Cu2MnTlF7 (C2/c)

The starting structure is that of NaCu3F7 (C2/c), with the Cu on one of its sites replaced by Mn, and Na replaced by Tl.

VASP relaxed the atoms and the lattice in PBE+U, with PBE PAW potentials (F, Mn_pv, Cu, Tl_d), a 520 eV cutoff, Gaussian smearing of 0.05 eV, U = 3.9 eV on Mn d and 4×4×4 k-points along the computed cell's own vectors. r2SCAN was run once at that geometry, with no U, from the same starting spins. The spins are collinear and spin–orbit coupling is left out, so no moment has an orbital part. An atom's moment is the part within a sphere round it, so the atoms' moments needn't add up to the cell's. In a test, such moments on V to Ni lay typically 0.2 to 0.4 μB from measured ordered moments. In a test, a search of spin orders like the one below ended with antiparallel spins for three in four known antiferromagnets, and with parallel ones for seven in eight ferromagnets.

Computing times, on virtual CPUs of a shared Intel Xeon server
Method | k-points | Work | Runs | Total CPU time
PBE+U (VASP) | 4×4×4 | 1 cell of 22 atoms, relaxed | 8 | 9.9 h
r2SCAN (VASP) | 4×4×4 | 1 cell of 22 atoms, fixed geometry | 1 | 4.2 h
A total includes any relaxation, mostly from another method's geometry, and further runs for band edges, spin states, other properties or references, whose cells and meshes can differ.

The atoms moved far, or the cell changed much in shape, as it relaxed. So its bonds may not be those of the starting structure. The PBE+U formation energy is against the pure elements, each relaxed by the same method but with no U on Mn. It includes the fitted corrections of Wang et al. (2021) that the Materials Project uses: −0.462 eV for each F and −1.668 eV for each Mn. In a test on known compounds, such values lay typically 0.05 eV per atom from measured enthalpies, and over 0.18 in one case of ten. It doesn't show whether the crystal is stable against other compounds.

Net spin moment of the 22-atom cell: PBE+U gives 0.00 μB, r2SCAN gives 0.00 μB
Formation energy: PBE+U gives −2.196 eV/atom
Volume: PBE+U gives 14.77 Å³ per atom

In PBE+U the state given has antiparallel spins that cancel, and a gap at the computed k-points. Its spins started with sizes of 5 μB on Mn and 1 μB on Cu. The crystal was first relaxed from a start with parallel spins, and two other patterns of signs were then tried at that geometry. The lower lay 64 meV per atom of Cu or Mn below the first state, so it was relaxed in its turn and is the one given. The first had parallel spins, with a net moment of 13.99 μB for this cell. An order that wasn't tried may lie lower. The relaxation kept the symmetry of the atoms and their starting spins. Any distortions of under 0.02 Å were then averaged out.

The crystal is monoclinic (C2/c). Its 22-atom cell in POSCAR format:
Cu2MnTlF7
1.0
7.2212 -3.8 0.1059
7.2212 3.8 0.1059
-4.1187 0 5.8619
F Mn Cu Tl
14 2 4 2
Direct
0.0989 0.9011 0.25
0.9011 0.0989 0.75
0.2944 0.3221 0.0546
0.6779 0.7056 0.4454
0.7056 0.6779 0.9454
0.3221 0.2944 0.5546
0.3858 0.9593 0.1787
0.0407 0.6142 0.3213
0.0812 0.7156 0.8063
0.2844 0.9188 0.6937
0.9188 0.2844 0.1937
0.7156 0.0812 0.3063
0.9593 0.3858 0.6787
0.6142 0.0407 0.8213
0 0.5 0.5
0.5 0 0
0.5 0 0.5
0 0.5 0
0 0 0.5
0 0 0
0.5 0.5 0
0.5 0.5 0.5

Spin moments in μB, in the same order of atoms:
PBE+U: 0.00 0.00 0.05 −0.05 0.05 −0.05 −0.08 0.08 −0.04 0.04 −0.04 0.04 0.08 −0.08 4.59 −4.59 −0.66 0.66 0.62 −0.62 0.00 0.00
r2SCAN: 0.00 0.00 0.03 −0.03 0.03 −0.03 −0.08 0.08 −0.03 0.03 −0.03 0.03 0.08 −0.08 4.50 −4.50 −0.70 0.70 0.69 −0.69 0.00 0.00